Relaxed structures: SrAgSi

One point defect at a time was put into SrAgSi: Sr vacancy (next to 8 Ag and 4 Si); Si-on-Ag antisite; N interstitial. The perfect cell has 30 atoms. Its lattice was held, and the atoms relaxed.

SrAgSi (I-4m2), relaxed in PBEsol:
{"group": "I-4m2", "cell": {"a": 4.386, "c": 15.133}, "sites": [["Ag", "4e", 0, 0, 0.4093], ["Si", "4f", 0, 0.5, 0.173], ["Sr", "2a", 0, 0, 0], ["Sr", "2d", 0, 0.5, 0.75]]}

A neutral Sr vacancy (next to 8 Ag and 4 Si) in SrAgSi (I-4m2), 30-atom cell, relaxed in r2SCAN:
{"group": "I-4", "cell": {"a": 9.969, "c": 15.174}, "sites": [["Ag", "4e", 0, 0, 0.409], ["Ag", "8g", 0.0949, 0.3017, 0.0904], ["Ag", "8g", 0.1074, 0.3028, 0.9073], ["Si", "4f", 0, 0.5, 0.6731], ["Si", "8g", 0.1013, 0.7994, 0.3272], ["Si", "8g", 0.1069, 0.7887, 0.1745], ["Sr", "2c", 0, 0.5, 0.25], ["Sr", "8g", 0.0969, 0.8049, 0.7551], ["Sr", "8g", 0.1008, 0.2984, 0.5005]]}

A neutral Sr vacancy (next to 8 Ag and 4 Si) in SrAgSi (I-4m2), 30-atom cell, relaxed in PBEsol:
{"group": "I-4", "cell": {"a": 9.808, "c": 15.133}, "sites": [["Ag", "4e", 0, 0, 0.4092], ["Ag", "8g", 0.095, 0.3023, 0.0899], ["Ag", "8g", 0.1073, 0.3029, 0.9078], ["Si", "4f", 0, 0.5, 0.673], ["Si", "8g", 0.1004, 0.7991, 0.3273], ["Si", "8g", 0.1071, 0.7881, 0.1741], ["Sr", "2c", 0, 0.5, 0.25], ["Sr", "8g", 0.0968, 0.8048, 0.7552], ["Sr", "8g", 0.1011, 0.2986, 0.5008]]}

A neutral Si-on-Ag antisite in SrAgSi (I-4m2), 30-atom cell, relaxed in r2SCAN:
30
Lattice="-4.4584 -8.9167 0 8.9167 -4.4584 0 6.6875 2.2292 7.587" pbc="T T T"
Sr 0.032 -4.453 0.03
Sr 4.427 -4.464 0.03
Ag 6.688 -6.688 1.22
Ag 2.227 -11.147 1.388
Ag -2.227 -6.686 1.388
Ag 2.24 -6.717 1.403
Ag 2.219 -2.2 1.403
Si 4.458 -11.146 2.633
Si 0.001 -6.689 2.641
Si 4.521 -6.736 2.603
Si 8.854 -6.639 2.603
Si 4.458 -2.228 2.641
Sr 2.238 -8.921 3.821
Sr 6.702 -8.916 3.785
Sr 2.229 -4.458 3.785
Sr 6.673 -4.459 3.785
Sr 11.137 -4.454 3.821
Si 8.918 -11.291 5.002
Si 8.932 -6.728 4.952
Si 4.443 -6.647 4.952
Si 8.917 -2.229 4.973
Si 4.457 -2.084 5.002
Ag 8.912 -9 6.202
Ag 8.878 -4.477 6.206
Si 13.375 -4.458 6.228
Ag 4.463 -4.375 6.202
Ag 8.956 0.018 6.206
Sr 2.276 -6.706 7.561
Sr 6.688 -6.688 7.57
Sr 11.099 -6.669 7.561

A neutral Si-on-Ag antisite in SrAgSi (I-4m2), 30-atom cell, relaxed in PBEsol:
30
Lattice="-4.3862 -8.7724 0 8.7724 -4.3862 0 6.5793 2.1931 7.5664" pbc="T T T"
Sr 0.035 -4.387 0.023
Sr 4.352 -4.385 0.023
Ag 6.579 -6.579 1.214
Ag 2.191 -10.966 1.379
Ag -2.191 -6.579 1.379
Ag 2.203 -6.608 1.394
Ag 2.183 -2.164 1.394
Si 4.386 -10.966 2.625
Si 0.001 -6.601 2.63
Si 4.443 -6.623 2.591
Si 8.715 -6.536 2.591
Si 4.385 -2.171 2.63
Sr 2.202 -8.776 3.818
Sr 6.595 -8.777 3.771
Sr 2.193 -4.386 3.775
Sr 6.564 -4.382 3.771
Sr 10.957 -4.382 3.818
Si 8.78 -6.616 4.941
Si 4.378 -6.542 4.941
Si 8.774 -11.092 4.994
Si 8.772 -2.193 4.966
Si 4.385 -2.067 4.994
Ag 8.768 -8.844 6.188
Ag 8.737 -4.405 6.193
Si 13.159 -4.386 6.23
Ag 4.39 -4.314 6.188
Ag 8.808 0.019 6.193
Sr 2.241 -6.589 7.541
Sr 6.579 -6.579 7.542
Sr 10.918 -6.57 7.541

A neutral N interstitial in SrAgSi (I-4m2), 30-atom cell, relaxed in r2SCAN:
31
Lattice="-4.4584 -8.9167 0 8.9167 -4.4584 0 6.6875 2.2292 7.587" pbc="T T T"
Ag 2.22 -11.157 1.266
Ag 6.703 -6.75 1.314
Ag 2.229 -6.688 1.31
Ag -2.244 -6.625 1.314
Ag 2.239 -2.218 1.266
N 8.917 -4.458 2.37
Si 4.464 -6.764 2.543
Si -0.006 -6.611 2.543
Si 8.926 -6.198 2.571
Si 8.908 -2.719 2.571
Si 4.458 -2.229 2.568
Sr 2.233 -8.967 3.681
Sr 2.226 -4.408 3.681
Sr 6.688 -8.917 3.754
Sr 6.603 -4.473 3.763
Sr 11.23 -4.443 3.763
Si 8.953 -11.172 4.883
Si 4.422 -6.662 4.883
Si 8.889 -6.67 4.943
Si 4.458 -2.229 4.904
Si 8.945 -2.247 4.943
Ag 8.924 -8.914 6.09
Ag 8.917 -4.458 6.13
Ag 13.414 -4.467 6.145
Ag 4.42 -4.45 6.145
Ag 8.909 -0.002 6.09
Sr 2.229 -6.688 7.376
Sr 6.668 -6.68 7.495
Sr 11.138 -6.719 7.489
Sr 6.695 -2.197 7.489
Sr 11.166 -2.237 7.495

A neutral N interstitial in SrAgSi (I-4m2), 30-atom cell, relaxed in PBEsol:
31
Lattice="-4.3862 -8.7724 0 8.7724 -4.3862 0 6.5793 2.1931 7.5664" pbc="T T T"
Ag 2.186 -10.968 1.261
Ag 2.193 -6.579 1.301
Ag 6.592 -6.647 1.306
Ag -2.206 -6.512 1.306
Ag 2.2 -2.19 1.261
N 8.772 -4.386 2.367
Si 4.39 -6.625 2.535
Si -0.003 -6.534 2.535
Si 8.78 -6.136 2.552
Si 8.765 -2.637 2.552
Si 4.386 -2.193 2.551
Sr 2.206 -8.821 3.673
Sr 6.579 -8.772 3.737
Sr 6.511 -4.396 3.749
Sr 11.034 -4.377 3.749
Sr 2.18 -4.338 3.673
Si 8.806 -10.996 4.873
Si 8.748 -6.567 4.934
Si 4.352 -6.549 4.873
Si 4.386 -2.193 4.88
Si 8.797 -2.205 4.934
Ag 8.776 -8.78 6.084
Ag 4.351 -4.371 6.135
Ag 8.772 -4.386 6.121
Ag 13.194 -4.401 6.135
Ag 8.769 0.007 6.084
Sr 2.193 -6.579 7.371
Sr 6.565 -6.569 7.472
Sr 10.952 -6.602 7.468
Sr 6.592 -2.17 7.468
Sr 10.98 -2.203 7.472
